Relaxed structures: GaAs

Films of GaAs were cut with (10-10) or (11-20) faces. Each has the bulk's composition, and bare surfaces. The in-plane lattice was held at the bulk's, and all atoms relaxed.

The (11-20) surface of GaAs (P63mc), 12.2 Å film, relaxed in PBE (GPAW):
24
Lattice="6.6978 0 0 0 7.043 0 0 0 23.1657" pbc="T T F"
As 4.183 1.288 6.289
As 0.834 5.755 6.289
Ga 6.48 0.805 6.986
Ga 3.131 6.238 6.986
Ga 3.417 2.298 8.445
Ga 0.068 4.745 8.445
As 0.897 2.373 8.539
As 4.246 4.67 8.539
As 4.243 1.175 10.537
As 0.894 5.868 10.537
Ga 0.057 1.184 10.593
Ga 3.406 5.859 10.593
As 0.894 2.347 12.629
Ga 3.406 2.338 12.573
Ga 0.057 4.705 12.573
As 4.243 4.696 12.629
As 4.246 1.149 14.626
As 0.897 5.894 14.626
Ga 0.068 1.224 14.721
Ga 3.417 5.819 14.721
Ga 3.131 2.716 16.18
Ga 6.48 4.327 16.18
As 0.834 2.233 16.877
As 4.183 4.81 16.877
